Orthorhombic NbWAl from first principles

NbWAl was modelled from TiWAl (C2; itself made from WAl2 by substitution) by replacing Ti by Nb.

The geometry is from r2SCAN (500 eV cutoff) under symmetry constraints. Values from the hybrid HSE06 follow a separate relaxation.

Computing times, on virtual CPUs of a shared AMD EPYC server
Method | k-points | One run
r2SCAN | 8×8×8 | 2.4 min on 1 CPU
r2SCAN+SOC | 8×8×8 | 2.2 min on 2 CPUs
HSE06 | 8×8×8 | 92 s on 8 CPUs
One run is the wall time to compute the 9-atom cell from scratch, at fixed geometry with those k-points, plus any analysis of its bands, orbitals and charges, which differs between methods.

The resistivity is only the part that phonons cause in a perfect, ordered crystal, by the Boltzmann equation with harmonic phonons and no thermal expansion. In tests, half of 74 compounds measured 1.1 to 2 times r2SCAN's value, or 1.2 to 2.1 times PBEsol's, in part from their defects. A quarter measured more, carbides often several times as much, and a few about a third less than was computed. Spin-orbit coupling is left out, and can matter with W: in tests with Ta, W, Re, Ir and Pt, leaving it out put the resistivity 4 to 36% low. The mean over directions is the inverse of the mean conductivity, and is near a polycrystal's value. HSE06 tends to make a metal's bands too wide and its moments too large, so a GGA is often nearer to measurement.

The crystal is orthorhombic (Fmm2). Its primitive cell in POSCAR format:
NbWAl
1.0
2.3506 -4.3632 -0.3919
2.3506 4.3632 -0.3919
-1.1766 0 7.4331
Al Nb W
3 3 3
Direct
0.7817 0.5529 0.8347
0.1084 0.8916 0.5
0.4471 0.2183 0.1653
0.7752 0.8908 0.166
0.1092 0.2248 0.834
0.7745 0.2255 0.5
0.1208 0.5488 0.1696
0.4318 0.5682 0.5
0.4512 0.8792 0.8304

Property | Method and value
Formation energy (eV/atom) | r2SCAN gives −0.125, HSE06 gives −0.148
Volume per atom (Å³) | r2SCAN gives 16.49, HSE06 gives 16.38
Resistivity from phonons at 300 K (mean over directions), in μΩ cm | r2SCAN gives 31.2

It has no band gap in r2SCAN, and the states at the Fermi level are mainly Nb d and W d. It has none in HSE06 either.

At 0 K, r2SCAN finds no imaginary vibration in a supercell of 243 atoms.